Magnetic moments of TaV6Sn6 (P6/mmm)

The starting structure is that of ScFe6Ge6 (P6/mmm), with Fe replaced by V, Sc replaced by Ta, and Ge replaced by Sn.

Method
VASP relaxed the atoms and the lattice in PBE, with PBE PAW potentials (V_pv, Sn_d, Ta_pv), a 520 eV cutoff, Gaussian smearing of 0.1 eV and 6×6×3 k-points along the computed cell's own vectors. The spins are collinear and spin–orbit coupling is left out, so no moment has an orbital part. An atom's moment is the part within a sphere round it, so the atoms' moments needn't add up to the cell's.

Computing times, on virtual CPUs of a shared Intel Xeon server
Method | k-points | Work | Runs | Total CPU time
PBE (VASP) | 6×6×3 | 1 cell of 13 atoms, relaxed | 5 | 4.8 h
A total includes any relaxation, mostly from another method's geometry, and further runs for band edges, spin states, other properties or references, whose cells and meshes can differ.

The PBE formation energy is against the pure elements, each relaxed by the same method, and has no fitted corrections. In a test on known compounds, such values lay typically 0.05 eV per atom from measured enthalpies, and over 0.18 in one case of ten. It doesn't show whether the crystal is stable against other compounds.

Structure
The crystal is hexagonal, P6/mmm (No. 191), with a = 5.413 Å, c = 9.269 Å. These and the sites are of the conventional cell, and the computed one has 13 atoms.

Element | Site | Position | Spin moment in PBE (μB)
V | 6i | 0, 1/2, 0.2469 | 0.00
Sn | 2d | 1/3, 2/3, 1/2 | 0.00
Sn | 2c | 1/3, 2/3, 0 | 0.00
Sn | 2e | 0, 0, 0.3125 | 0.00
Ta | 1a | 0, 0, 0 | 0.00

Results
Net spin moment of the 13-atom cell: PBE gives 0.00 μB
Formation energy: PBE gives −0.041 eV/atom
Volume: PBE gives 18.09 Å³ per atom

In PBE the state given has no atom with a moment of 0.1 μB or more, and no gap or one of under 0.1 eV. Its spins started with sizes of 2.5 μB on V. The crystal was first relaxed from a start with parallel spins, and two other patterns of signs were then tried at that geometry. Both ended with much the same moments as the first. An order that wasn't tried may lie lower. The relaxation kept the symmetry of the atoms and their starting spins. Any distortions of under 0.02 Å were then averaged out.